Relaxed structures: PtNiSi2

The outermost plane of Ni on both faces of a (110) film of PtNiSi2 was replaced by Co, Ru or Ir. The film has 16 atoms in its cell. They relaxed, at the in-plane lattice that an earlier step gave it.

A (110) film of PtNiSi2, about 9 Å thick, relaxed in PBEsol (VASP):
16
Lattice="4.8476 0 0 0 4.6188 0 0 0 19.9272" pbc="T T F"
Pt 3.241 0 6.411
Si 0.836 0 6.519
Si 4.076 2.309 6.486
Ni 1.593 2.309 6.639
Si 4.101 0 8.689
Ni 1.544 0 8.83
Si 0.783 2.309 8.768
Pt 3.216 2.309 8.916
Pt 3.216 0 11.011
Ni 1.544 2.309 11.097
Si 0.783 0 11.159
Si 4.101 2.309 11.238
Ni 1.593 0 13.288
Si 4.076 0 13.441
Si 0.836 2.309 13.408
Pt 3.241 2.309 13.516

A (110) film of PtNiSi2, about 9 Å thick, with Co for the outermost Ni, relaxed in PBEsol (VASP):
16
Lattice="4.8476 0 0 0 4.6188 0 0 0 20.1059" pbc="T T F"
Pt 3.258 0 6.504
Si 0.844 0 6.6
Si 4.094 2.309 6.617
Co 1.583 2.309 6.795
Si 4.095 0 8.758
Ni 1.531 0 8.887
Si 0.773 2.309 8.859
Pt 3.211 2.309 9.064
Pt 3.211 0 11.042
Si 0.773 0 11.247
Ni 1.531 2.309 11.219
Si 4.095 2.309 11.348
Co 1.583 0 13.311
Si 4.094 0 13.489
Si 0.844 2.309 13.506
Pt 3.258 2.309 13.602

A (110) film of PtNiSi2, about 9 Å thick, with Ru for the outermost Ni, relaxed in PBEsol (VASP):
16
Lattice="4.8476 0 0 0 4.6188 0 0 0 20.1059" pbc="T T F"
Pt 3.299 0 6.422
Si 0.841 0 6.481
Si 4.09 2.309 6.632
Ru 1.617 2.309 6.766
Si 4.068 0 8.714
Ni 1.514 0 8.774
Si 0.76 2.309 8.943
Pt 3.202 2.309 9.108
Pt 3.202 0 10.998
Si 0.76 0 11.163
Ni 1.514 2.309 11.332
Si 4.068 2.309 11.391
Ru 1.617 0 13.34
Si 4.09 0 13.474
Si 0.841 2.309 13.625
Pt 3.299 2.309 13.684

A (110) film of PtNiSi2, about 9 Å thick, with Ir for the outermost Ni, relaxed in PBEsol (VASP):
16
Lattice="4.8476 0 0 0 4.6188 0 0 0 20.1059" pbc="T T F"
Pt 3.295 0 6.435
Si 0.825 0 6.488
Si 4.053 2.309 6.541
Ir 1.574 2.309 6.724
Si 4.095 0 8.712
Ni 1.539 0 8.813
Si 0.779 2.309 8.933
Pt 3.23 2.309 9.113
Pt 3.23 0 10.993
Si 0.779 0 11.173
Ni 1.539 2.309 11.293
Si 4.095 2.309 11.394
Ir 1.574 0 13.382
Si 4.053 0 13.564
Si 0.825 2.309 13.618
Pt 3.295 2.309 13.671
